Relaxed structures: HgZn2S3

One point defect at a time was put into HgZn2S3: S vacancy (site 1 of 4); Hg vacancy (site 2 of 2). The perfect cell has 24 atoms. Its lattice was held, and the atoms relaxed.

A neutral S vacancy (site 1 of 4) in HgZn2S3 (R3), 24-atom cell, relaxed in r2SCAN:
23
Lattice="-6.7872 0 0 -3.3936 -5.8779 0 -3.3936 -1.9593 12.9605" pbc="T T T"
Zn -7.87 -5.844 0.006
S -4.636 -3.934 2.315
S -7.795 -2.08 2.34
S -7.836 -5.744 2.371
Zn -6.736 -3.924 3.25
Hg -3.367 -1.968 3.238
Hg -10.17 -5.865 3.339
S -6.639 -3.956 5.676
S -10.043 -5.88 5.91
S -3.252 -1.975 5.856
Zn -7.76 -2.001 6.182
Zn -7.738 -5.891 6.632
Zn -4.411 -3.895 6.635
S -7.778 -5.851 8.932
S -4.425 -3.916 8.934
Hg -10.552 -6.462 9.489
Hg -7.159 -3.318 9.515
Zn -3.716 -1.951 9.913
S -10.209 -5.878 12.162
S -6.813 -3.888 12.243
S -3.407 -1.95 12.201
Zn -7.973 -5.834 12.88
Zn -4.55 -3.957 12.9

A neutral S vacancy (site 1 of 4) in HgZn2S3 (R3), 24-atom cell, relaxed in PBEsol:
23
Lattice="-6.7436 0 0 -3.3718 -5.8401 0 -3.3718 -1.9467 12.8471" pbc="T T T"
Zn -7.829 -5.81 0.009
S -4.602 -3.899 2.297
S -7.751 -2.07 2.3
S -7.78 -5.717 2.358
Zn -6.695 -3.892 3.232
Hg -3.329 -1.958 3.244
Hg -10.11 -5.839 3.294
S -6.6 -3.921 5.636
S -9.979 -5.835 5.844
S -3.22 -1.958 5.821
Zn -7.695 -1.982 6.266
Zn -7.695 -5.846 6.556
Zn -4.385 -3.87 6.563
S -7.762 -5.81 8.853
S -4.425 -3.9 8.857
Hg -10.444 -6.409 9.386
Hg -7.086 -3.31 9.417
Zn -3.665 -1.941 9.807
S -10.154 -5.849 12.029
S -6.783 -3.861 12.101
S -3.388 -1.938 12.093
Zn -7.93 -5.799 12.764
Zn -4.531 -3.932 12.766

A neutral Hg vacancy (site 2 of 2) in HgZn2S3 (R3), 24-atom cell, relaxed in r2SCAN:
23
Lattice="-6.7872 0 0 -3.3936 -5.8779 0 -3.3936 -1.9593 12.9605" pbc="T T T"
S -7.864 -5.736 2.307
S -4.675 -3.942 2.307
S -7.823 -2.078 2.307
Hg -3.394 -1.959 3.246
Zn -6.787 -3.919 3.295
Hg -10.181 -5.878 3.355
S -6.787 -3.919 5.688
S -3.394 -1.959 5.79
S -10.181 -5.878 5.862
Zn -7.889 -5.878 6.587
Zn -4.54 -3.893 6.587
Zn -7.933 -1.985 6.587
S -7.985 -6.003 8.894
S -4.383 -3.913 8.894
S -7.994 -1.839 8.894
Hg -6.787 -3.919 9.63
Zn -3.394 -1.959 9.697
S -10.181 -5.878 12.133
S -3.394 -1.959 12.116
S -6.787 -3.919 12.279
Zn -11.296 -7.775 12.857
Zn -7.981 -5.895 12.857
Zn -11.266 -3.964 12.857

A neutral Hg vacancy (site 2 of 2) in HgZn2S3 (R3), 24-atom cell, relaxed in PBEsol:
23
Lattice="-6.7436 0 0 -3.3718 -5.8401 0 -3.3718 -1.9467 12.8471" pbc="T T T"
S -7.809 -5.702 2.287
S -4.644 -3.912 2.287
S -7.777 -2.066 2.287
Hg -3.372 -1.947 3.223
Hg -10.115 -5.84 3.306
Zn -6.744 -3.893 3.278
S -6.744 -3.893 5.648
S -3.372 -1.947 5.745
S -10.115 -5.84 5.8
Zn -7.843 -5.84 6.534
Zn -4.508 -3.872 6.534
Zn -7.88 -1.968 6.534
S -7.958 -5.961 8.831
S -4.346 -3.912 8.831
S -7.927 -1.808 8.831
Hg -6.744 -3.893 9.537
Zn -3.372 -1.947 9.603
S -10.115 -5.84 11.999
S -3.372 -1.947 12.01
S -6.744 -3.893 12.163
Zn -11.221 -7.722 12.741
Zn -7.933 -5.857 12.741
Zn -11.192 -3.942 12.741
